Relaxed structures: Pd2NiB3

A uniaxial stress strained Pd2NiB3 along [010]. Positive strain is tensile. Indices refer to the conventional cell of the ordered crystal (Cmcm). The atoms and the rest of the lattice relaxed, so that the only stress is the imposed one.

Pd2NiB3 (Cmcm), relaxed in PBEsol:
{"group": "Cmcm", "cell": {"a": 3.185, "b": 23.169, "c": 3.057}, "sites": [["B", "4c", 0, 0.1408, 0.75], ["B", "4c", 0, 0.1834, 0.25], ["B", "4c", 0, 0.4821, 0.75], ["Ni", "4c", 0, 0.044, 0.75], ["Pd", "4c", 0, 0.2858, 0.25], ["Pd", "4c", 0, 0.3896, 0.75]]}

Pd2NiB3 (Cmcm), +1% uniaxial strain along [010], relaxed in PBEsol:
{"group": "Cmcm", "cell": {"a": 3.17, "b": 23.403, "c": 3.047}, "sites": [["B", "4c", 0, 0.1407, 0.75], ["B", "4c", 0, 0.1832, 0.25], ["B", "4c", 0, 0.4819, 0.75], ["Ni", "4c", 0, 0.0436, 0.75], ["Pd", "4c", 0, 0.2861, 0.25], ["Pd", "4c", 0, 0.3899, 0.75]]}

Pd2NiB3 (Cmcm), +2% uniaxial strain along [010], relaxed in PBEsol:
{"group": "Cmcm", "cell": {"a": 3.155, "b": 23.635, "c": 3.038}, "sites": [["B", "4c", 0, 0.1407, 0.75], ["B", "4c", 0, 0.1828, 0.25], ["B", "4c", 0, 0.4818, 0.75], ["Ni", "4c", 0, 0.0432, 0.75], ["Pd", "4c", 0, 0.2865, 0.25], ["Pd", "4c", 0, 0.3902, 0.75]]}

Pd2NiB3 (Cmcm), +3% uniaxial strain along [010], relaxed in PBEsol:
{"group": "Cmcm", "cell": {"a": 3.14, "b": 23.867, "c": 3.031}, "sites": [["B", "4c", 0, 0.1407, 0.75], ["B", "4c", 0, 0.1824, 0.25], ["B", "4c", 0, 0.4817, 0.75], ["Ni", "4c", 0, 0.0427, 0.75], ["Pd", "4c", 0, 0.2868, 0.25], ["Pd", "4c", 0, 0.3905, 0.75]]}

Pd2NiB3 (Cmcm), +3% uniaxial strain along [010], other dimensions held, relaxed in PBEsol:
{"group": "Cmcm", "cell": {"a": 3.185, "b": 23.867, "c": 3.057}, "sites": [["B", "4c", 0, 0.1411, 0.75], ["B", "4c", 0, 0.1823, 0.25], ["B", "4c", 0, 0.4819, 0.75], ["Ni", "4c", 0, 0.0429, 0.75], ["Pd", "4c", 0, 0.2867, 0.25], ["Pd", "4c", 0, 0.3903, 0.75]]}
